Ti5WRu4 (P4/mmm)

The starting structure is a calculated one from the Alexandria database (agm006031615).

Our DFT code relaxed the cell in r2SCAN, with our DFT code's soft PAW datasets, plane waves to 500 eV, Gaussian smearing of 0.1 eV. That geometry also served for the hybrid HSE06 (our DFT code). A copy was also relaxed with PBEsol (our DFT code) and the machine-learned potential PET-OMAD-S.

Computing times, on virtual CPUs of a shared AMD EPYC server
Method | k-points | One run
r2SCAN (our DFT code) | 10×10×2 | 50 s on 1 CPU
r2SCAN (VASP) | 10×10×2 | not given
PBEsol (our DFT code) | 10×10×2 | 38 s on 1 CPU
r2SCAN+SOC (our DFT code) | 10×10×2 | 83 s on 2 CPUs
mBEEF (VASP) | 10×10×2 | not given
HSE06 (our DFT code) | 10×10×2 | 37 s on 6 CPUs
HSE12 (our DFT code) | 10×10×2 | 47 s on 6 CPUs
PET-OMAD-S | n/a | under 1 s on 1 CPU
One run is the wall time to compute the 10-atom cell from scratch, at fixed geometry with those k-points, plus any analysis of its bands, orbitals and charges, which differs between methods.

HSE06 tends to make a metal's bands too wide and its moments too large, so a GGA is often nearer to measurement. The density of states is a broadened average over interpolated bands, and can be 20% or more from the value at the Fermi level itself.

The crystal is tetragonal, P4/mmm (No. 123), with a = 3.072 Å, c = 15.603 Å. Its sites are Ti 1a (0, 0, 0), 2g (0, 0, 0.1975), 2g (0, 0, 0.3940); Ru 2h (1/2, 1/2, 0.0980), 2h (1/2, 1/2, 0.2941); W 1d (1/2, 1/2, 1/2).

Property | Method and value
Formation energy (eV/atom) | r2SCAN gives −0.665, PBEsol gives −0.599, PET-OMAD-S gives −0.592
Volume per atom (Å³) | r2SCAN gives 14.72, PBEsol gives 14.42, PET-OMAD-S gives 14.38
Bulk modulus (GPa) | PBEsol gives 228, PET-OMAD-S gives 201
Density of states at E_F (states/eV per atom) | r2SCAN gives 0.43, HSE06 gives 0.31, PBEsol gives 0.49
Shear modulus (GPa) | PBEsol gives 107, PET-OMAD-S gives 87
Debye temperature from elasticity (K) | PBEsol gives 458, PET-OMAD-S gives 414
Highest phonon at Γ (cm⁻¹) | PBEsol gives 366, PET-OMAD-S gives 371

It has no band gap in r2SCAN, and the states at the Fermi level are mainly Ti d and W d. It has none in HSE06 or HSE12 either.

At 0 K, PBEsol finds no imaginary vibration at the zone centre.